Relaxed structures: V2Ru3

In V2Ru3, every Ru atom was replaced by Mn, Os or Ir. Each began in the structure of V2Ru3, and the atoms and the lattice relaxed within its symmetry.

V2Ru3 (I4/mmm), relaxed in AM05 (VASP):
{"group": "I4/mmm", "cell": {"a": 2.959, "c": 15.148}, "sites": [["Ru", "2a", 0, 0, 0], ["Ru", "4e", 0, 0, 0.1872], ["V", "4e", 0, 0, 0.3978]]}

V2Ru3 (I4/mmm), relaxed in LDA (SIESTA):
{"group": "I4/mmm", "cell": {"a": 2.949, "c": 15.117}, "sites": [["Ru", "2a", 0, 0, 0], ["Ru", "4e", 0, 0, 0.1869], ["V", "4e", 0, 0, 0.3978]]}

V2Mn3 (I4/mmm), relaxed in PBEsol (our DFT code):
{"group": "I4/mmm", "cell": {"a": 2.824, "c": 14.091}, "sites": [["Mn", "2a", 0, 0, 0], ["Mn", "4e", 0, 0, 0.1992], ["V", "4e", 0, 0, 0.3991]]}

V2Mn3 (I4/mmm), relaxed in AM05 (VASP):
{"group": "I4/mmm", "cell": {"a": 2.821, "c": 14.068}, "sites": [["Mn", "2a", 0, 0, 0], ["Mn", "4e", 0, 0, 0.1994], ["V", "4e", 0, 0, 0.3991]]}

V2Mn3 (I4/mmm), relaxed in HSE06 (our DFT code) (doubtful: a missing or small moment may come from starting with too little spin, or none):
{"group": "I4/mmm", "cell": {"a": 2.829, "c": 14.134}, "sites": [["Mn", "2a", 0, 0, 0], ["Mn", "4e", 0, 0, 0.2001], ["V", "4e", 0, 0, 0.3992]]}

V2Os3 (I4/mmm), relaxed in PBEsol (our DFT code):
{"group": "I4/mmm", "cell": {"a": 2.969, "c": 15.403}, "sites": [["Os", "2a", 0, 0, 0], ["Os", "4e", 0, 0, 0.1888], ["V", "4e", 0, 0, 0.4002]]}

V2Os3 (I4/mmm), relaxed in AM05 (VASP):
{"group": "I4/mmm", "cell": {"a": 2.965, "c": 15.377}, "sites": [["Os", "2a", 0, 0, 0], ["Os", "4e", 0, 0, 0.189], ["V", "4e", 0, 0, 0.4003]]}

V2Os3 (I4/mmm), relaxed in HSE06 (our DFT code):
{"group": "I4/mmm", "cell": {"a": 2.979, "c": 15.4}, "sites": [["Os", "2a", 0, 0, 0], ["Os", "4e", 0, 0, 0.1861], ["V", "4e", 0, 0, 0.3988]]}

V2Ir3 (I4/mmm), unstable to distortion according to a learned potential, relaxed in PBEsol (our DFT code):
{"group": "I4/mmm", "cell": {"a": 3.13, "c": 14.192}, "sites": [["Ir", "2a", 0, 0, 0], ["Ir", "4e", 0, 0, 0.1908], ["V", "4e", 0, 0, 0.3924]]}

V2Ir3 (I4/mmm), unstable to distortion according to a learned potential, relaxed in AM05 (VASP):
{"group": "I4/mmm", "cell": {"a": 3.128, "c": 14.155}, "sites": [["Ir", "2a", 0, 0, 0], ["Ir", "4e", 0, 0, 0.1911], ["V", "4e", 0, 0, 0.3926]]}

V2Ir3 (I4/mmm), unstable to distortion according to a learned potential, relaxed in HISS (our DFT code):
{"group": "I4/mmm", "cell": {"a": 3.058, "c": 14.784}, "sites": [["Ir", "2a", 0, 0, 0], ["Ir", "4e", 0, 0, 0.1861], ["V", "4e", 0, 0, 0.3925]]}

V2Ir3 (I4/mmm), unstable to distortion according to a learned potential, relaxed in HSE06 (our DFT code):
{"group": "I4/mmm", "cell": {"a": 3.092, "c": 14.622}, "sites": [["Ir", "2a", 0, 0, 0], ["Ir", "4e", 0, 0, 0.1872], ["V", "4e", 0, 0, 0.3919]]}

V2Ir3 (I4/mmm), unstable to distortion according to a learned potential, relaxed in LDA (SIESTA):
{"group": "I4/mmm", "cell": {"a": 3.107, "c": 14.158}, "sites": [["Ir", "2a", 0, 0, 0], ["Ir", "4e", 0, 0, 0.1905], ["V", "4e", 0, 0, 0.3926]]}

V2Mn3 (I4/mmm), held on the lattice of V2Ru3, spin-polarized, relaxed in r2SCAN (our DFT code) (doubtful):
{"group": "I4/mmm", "cell": {"a": 2.981, "c": 15.271}, "sites": [["Mn", "2a", 0, 0, 0], ["Mn", "4e", 0, 0, 0.191], ["V", "4e", 0, 0, 0.3997]]}

V2Mn3 (I4/mmm), held on the lattice of V2Ru3, spin-polarized, relaxed in PBEsol (our DFT code) (doubtful):
{"group": "I4/mmm", "cell": {"a": 2.963, "c": 15.199}, "sites": [["Mn", "2a", 0, 0, 0], ["Mn", "4e", 0, 0, 0.1955], ["V", "4e", 0, 0, 0.3988]]}

V2Mn3 (I4/mmm), held on the lattice of V2Ru3, spin-polarized, relaxed in AM05 (VASP) (doubtful):
{"group": "I4/mmm", "cell": {"a": 2.959, "c": 15.147}, "sites": [["Mn", "2a", 0, 0, 0], ["Mn", "4e", 0, 0, 0.1958], ["V", "4e", 0, 0, 0.399]]}
